Relaxed structures: Pb4SnS5

One point defect at a time was put into Pb4SnS5: Pb vacancy (site 1 of 2); Sn-on-Pb antisite (site 1 of 2). The perfect cell has 30 atoms. Its lattice was held, and the atoms relaxed.

Pb4SnS5 (C2/m), relaxed in rVV10:
{"group": "C2/m", "cell": {"a": 7.35, "b": 4.243, "c": 17.506, "beta": 98.04}, "sites": [["Pb", "4i", 0.1007, 0.5, 0.8026], ["Pb", "4i", 0.2001, 0, 0.6009], ["S", "2d", 0, 0.5, 0.5], ["S", "4i", 0.0994, 0, 0.2982], ["S", "4i", 0.1987, 0.5, 0.0959], ["Sn", "2a", 0, 0, 0]]}

A neutral Pb vacancy (site 1 of 2) in Pb4SnS5 (C2/m), 30-atom cell, relaxed in rVV10:
29
Lattice="6.3651 -3.6749 -0.0001 6.3653 3.6753 0 2.1216 1.2252 17.3337" pbc="T T T"
Pb 4.251 0.004 0.041
Pb 0.017 0.002 0.05
Pb 8.497 0.014 0.05
S 6.585 1.352 1.935
S 2.104 1.026 1.989
S 10.428 1.309 1.988
Sn 8.444 2.426 3.538
Sn 6.383 -1.274 3.565
Sn 10.575 -1.184 3.565
S 3.957 -0.165 4.991
S 8.522 0.177 5.007
S 6.536 3.618 5.007
Pb 2.101 1.194 6.929
Pb 10.571 1.223 6.929
S 8.602 2.516 8.595
S 6.363 -1.31 8.683
S 10.534 -1.184 8.683
Pb 4.278 0.021 10.26
Pb 8.462 -0.013 10.271
Pb 6.341 3.66 10.271
S 8.492 -2.426 12.161
S 10.632 1.217 12.161
S 6.379 1.233 12.274
Pb 6.396 -1.235 13.82
Pb 10.615 -1.192 13.819
Pb 8.473 2.443 13.819
S 8.485 0.032 15.712
S 6.392 3.658 15.712
S 4.268 0.014 15.815

A neutral Pb vacancy (site 1 of 2) in Pb4SnS5 (C2/m), 30-atom cell, relaxed in r2SCAN+rVV10:
29
Lattice="6.2688 -3.6193 0.0004 6.2689 3.6195 0.0002 2.0904 1.206 17.0621" pbc="T T T"
Pb 4.204 0.013 0.042
Pb 0.03 -0.005 0.058
Pb 8.371 0.029 0.059
S 6.534 1.36 1.902
S 2.056 0.999 1.983
S 10.25 1.279 1.982
Sn 6.303 -1.283 3.504
Sn 10.396 -1.138 3.502
Sn 8.323 2.395 3.473
S 3.876 -0.174 4.914
S 8.395 0.182 4.898
S 6.446 3.561 4.898
Pb 2.075 1.163 6.816
Pb 10.403 1.215 6.817
S 8.481 2.484 8.441
S 6.255 -1.297 8.553
S 10.364 -1.173 8.553
Pb 4.208 0.015 10.098
Pb 8.331 -0.024 10.112
Pb 12.503 -0.012 10.112
S 8.35 -2.373 11.961
S 10.478 1.179 11.96
S 6.282 1.213 12.108
Pb 6.304 -1.22 13.603
Pb 10.455 -1.171 13.604
Pb 8.341 2.401 13.609
S 8.344 0.052 15.459
S 6.307 3.579 15.46
S 4.219 0.022 15.603

A neutral Sn-on-Pb antisite (site 1 of 2) in Pb4SnS5 (C2/m), 30-atom cell, relaxed in rVV10:
30
Lattice="6.3651 -3.6749 -0.0001 6.3653 3.6753 0 2.1216 1.2252 17.3337" pbc="T T T"
Pb 4.244 -0.002 0.064
Pb 8.493 -0.002 0.065
Pb 12.734 0.003 0.065
S 8.484 -2.446 1.832
S 6.363 1.228 1.849
S 10.608 1.224 1.832
Sn 6.371 -1.227 3.496
Sn 4.253 2.447 3.495
Sn 8.491 2.447 3.499
S 4.275 0.02 5.176
S 8.447 0.023 5.177
S 6.364 3.636 5.173
Pb 2.125 1.223 6.903
Sn 6.369 1.221 6.897
Pb 10.61 1.224 6.903
S 6.363 -1.195 8.632
S 4.263 2.438 8.635
S 8.461 2.437 8.631
Pb 4.238 -0.003 10.384
Pb 8.491 -0.004 10.385
Pb 12.729 0.004 10.384
S 8.484 -2.448 12.147
S 6.362 1.227 12.14
S 10.607 1.226 12.147
Pb 6.365 -1.223 13.891
Pb 4.246 2.449 13.891
Pb 8.486 2.45 13.892
S 4.242 0.002 15.653
S 8.484 0.002 15.654
S 12.727 0.001 15.654

A neutral Sn-on-Pb antisite (site 1 of 2) in Pb4SnS5 (C2/m), 30-atom cell, relaxed in r2SCAN+rVV10:
30
Lattice="6.2688 -3.6193 0.0004 6.2689 3.6195 0.0002 2.0904 1.206 17.0621" pbc="T T T"
Pb 6.273 -3.609 0.072
Pb 4.175 -0.004 0.072
Pb 8.371 -0.003 0.072
S 8.351 -2.414 1.815
S 10.449 1.207 1.816
S 6.269 1.2 1.857
Sn 6.279 -1.195 3.441
Sn 4.198 2.412 3.447
Sn 8.361 2.413 3.443
S 4.225 0.029 5.089
S 8.308 0.029 5.089
S 6.265 3.555 5.091
Pb 8.361 -2.409 6.784
Sn 6.269 1.211 6.769
Pb 10.452 1.21 6.784
S 6.266 -1.184 8.491
S 4.198 2.4 8.488
S 8.333 2.4 8.488
Pb 4.175 -0.002 10.21
Pb 8.359 -0.001 10.212
Pb 12.538 0.006 10.211
S 6.268 1.205 11.95
S 2.086 1.202 11.958
S 10.444 1.206 11.958
Pb 6.27 -1.205 13.673
Pb 4.182 2.413 13.672
Pb 8.358 2.413 13.672
S 4.181 0 15.418
S 8.356 -0.007 15.421
S 12.531 -0.001 15.417
